AuBi4 (P4/nbm)

This crystal was derived from PtBi4 (P4/nbm; itself made from PtPb4 by substitution) by replacing Pt by Au.

The geometry is from PBE (Quantum ESPRESSO, 45 Ry cutoff) under symmetry constraints. Values from the machine-learned potential MACE-MPA-0 and PBEsol (VASP) follow a separate relaxation.

Computing times, on virtual CPUs of a shared server
Method | k-points | One run
PBE (Quantum ESPRESSO) | 5×5×5 | 88 s on 8 CPUs
PBEsol (VASP) | 5×5×5 | not given
r2SCAN (VASP) | 5×5×5 | not given
MACE-MPA-0 | n/a | under 1 s on 1 CPU
One run is the wall time to compute the 10-atom cell from scratch, at fixed geometry with those k-points, plus any analysis of its bands, orbitals and charges, which differs between methods.

The density of states is a broadened average over interpolated bands, and can be 20% or more from the value at the Fermi level itself.

The crystal is tetragonal (P4/nbm). Its primitive cell in extended XYZ format, in Å:
10
Lattice="4.8769 0 4.8769 4.8769 0 -4.8769 0 6.3264 0" pbc="T T T"
Au 4.877 0 0
Au 0 0 0
Bi 7.315 1.677 -0.723
Bi 5.6 1.677 2.438
Bi 2.438 4.649 -0.723
Bi 7.315 4.649 0.723
Bi 4.154 4.649 2.438
Bi 5.6 4.649 -2.438
Bi 2.438 1.677 0.723
Bi 4.154 1.677 -2.438

At 0 K, MACE-MPA-0 finds almost no stiffness against one strain. In PBE it is unstable against its elements.

Property | PBE | MACE-MPA-0 | PBEsol
Formation energy (eV/atom) | 0.038 | 0.026 | 0.016
Volume per atom (Å³) | 30.09 | 29.97 | 28.63
Density of states at E_F (states/eV per atom) | 0.60 | n/a | 0.69

It has no band gap in PBE, and the states at the Fermi level are mainly Bi p.